Computed properties of Ga6Se5S (P3m1)

Ga6Se5S was modelled from In6Se5S (P3m1; itself made from InSe by substitution) by replacing In by Ga.

How was it computed?
We optimised the atoms and lattice with plane-wave r2SCAN+D3(BJ) in VASP, keeping the symmetry. We then ran the hybrid HSE06+D3(BJ) (VASP) on the result. For comparison we relaxed it with rev-vdW-DF2 (VASP).

Computing times, on virtual CPUs of a shared Intel Xeon server
Method | k-points | One run
r2SCAN+D3(BJ) (VASP) | 8×8×1 | not given
rev-vdW-DF2 (VASP) | 8×8×1 | not given
rSCAN (GPAW) | 8×8×1 | 3.5 min on 2 CPUs
N12-SX (VASP) | 5×5×1 | not given
HSE06+D3(BJ) (VASP) | 5×5×1 | not given
One run is the wall time to compute the 12-atom cell from scratch, at fixed geometry with those k-points, plus any analysis of its bands, orbitals and charges, which differs between methods.

The formation energy's elemental references include the S8 molecule.

Where are the atoms?
The crystal is trigonal (P3m1). Its primitive cell in fractional coordinates:
a, b, c = 3.726, 3.726, 23.891 Å; α, β, γ = 90°, 90°, 120°
S 0.3333 0.6667 0.2931
Se 0 0 0.6224
Se 0 0 0.8218
Se 0.6667 0.3333 0.9587
Se 0.6667 0.3333 0.1582
Se 0.3333 0.6667 0.4857
Ga 0 0 0.1093
Ga 0 0 0.0076
Ga 0.6667 0.3333 0.4369
Ga 0.6667 0.3333 0.335
Ga 0.3333 0.6667 0.773
Ga 0.3333 0.6667 0.6714

What does the calculation predict?
Band gap (eV): r2SCAN+D3(BJ) gives 1.45, HSE06+D3(BJ) gives 1.89, rev-vdW-DF2 gives 0.72
Formation energy (eV/atom): r2SCAN+D3(BJ) gives −0.697, rev-vdW-DF2 gives −0.589
Volume per atom (Å³): r2SCAN+D3(BJ) gives 23.94, rev-vdW-DF2 gives 24.36
Bulk modulus (GPa): r2SCAN+D3(BJ) gives 35, rev-vdW-DF2 gives 30
Harmonic-mean electron mass (m_e): r2SCAN+D3(BJ) gives 0.175

In r2SCAN+D3(BJ) the gap is direct.

What is known of its stability?
At 0 K, rev-vdW-DF2 finds no imaginary vibration at the zone centre.